Relaxed structures: SiO2

In SiO2, a fraction x of the Si atoms was replaced by Sn. Every composition used one cell of 12 atoms with 4 of these sites, and the atoms and the lattice relaxed.

SiO2 (Fd-3m), relaxed in r2SCAN (VASP):
{"group": "Fd-3m", "origin": 2, "cell": {"a": 7.403}, "sites": [["O", "16d", 0, 0, 0.5], ["Si", "8b", 0.125, 0.125, 0.625]]}

SiO2 (Fd-3m), relaxed in HSE06 (VASP):
{"group": "Fd-3m", "origin": 2, "cell": {"a": 7.396}, "sites": [["O", "16c", 0, 0, 0], ["Si", "8a", 0.125, 0.125, 0.125]]}

SnSi3O8 (P-4m2), unstable to distortion according to a learned potential, relaxed in PBEsol (VASP):
{"group": "P-4m2", "cell": {"a": 5.432, "c": 7.952}, "sites": [["O", "4j", 0, 0.2508, 0.8892], ["O", "4k", 0.238, 0.5, 0.6571], ["Si", "1a", 0, 0, 0], ["Si", "2g", 0, 0.5, 0.7764], ["Sn", "1c", 0.5, 0.5, 0.5]]}

SnSi3O8 (P-4m2), unstable to distortion according to a learned potential, relaxed in HSE06 (VASP):
{"group": "P-4m2", "cell": {"a": 5.408, "c": 7.905}, "sites": [["O", "4j", 0, 0.2508, 0.8892], ["O", "4k", 0.237, 0.5, 0.6565], ["Si", "1a", 0, 0, 0], ["Si", "2g", 0, 0.5, 0.7765], ["Sn", "1c", 0.5, 0.5, 0.5]]}

SnSiO4 (F-43m), relaxed in r2SCAN (VASP):
{"group": "F-43m", "cell": {"a": 8.115}, "sites": [["O", "16e", 0.1145, 0.1145, 0.3855], ["Si", "4b", 0, 0, 0.5], ["Sn", "4c", 0.25, 0.25, 0.25]]}

Sn3SiO8 (P-4m2), unstable to distortion according to a learned potential, relaxed in PBEsol (VASP):
{"group": "P-4m2", "cell": {"a": 5.948, "c": 8.608}, "sites": [["O", "4j", 0, 0.2468, 0.641], ["O", "4k", 0.2737, 0.5, 0.8944], ["Si", "1b", 0.5, 0.5, 0], ["Sn", "1d", 0, 0, 0.5], ["Sn", "2g", 0, 0.5, 0.776]]}

Sn3SiO8 (P-4m2), unstable to distortion according to a learned potential, relaxed in HSE06 (VASP):
{"group": "P-4m2", "cell": {"a": 5.924, "c": 8.567}, "sites": [["O", "4j", 0, 0.2477, 0.6402], ["O", "4k", 0.2735, 0.5, 0.8948], ["Si", "1b", 0.5, 0.5, 0], ["Sn", "1d", 0, 0, 0.5], ["Sn", "2g", 0, 0.5, 0.776]]}

SnO2 (I41/amd), relaxed in r2SCAN (VASP):
{"group": "I4_1/amd", "origin": 2, "cell": {"a": 6.251, "c": 8.838}, "sites": [["O", "8c", 0, 0, 0], ["Sn", "4a", 0, 0.25, 0.875]]}

SnO2 (started in I41/amd), relaxed in PBEsol (VASP):
{"group": "Fd-3m", "origin": 2, "cell": {"a": 8.845}, "sites": [["O", "16c", 0, 0, 0], ["Sn", "8a", 0.125, 0.125, 0.125]]}
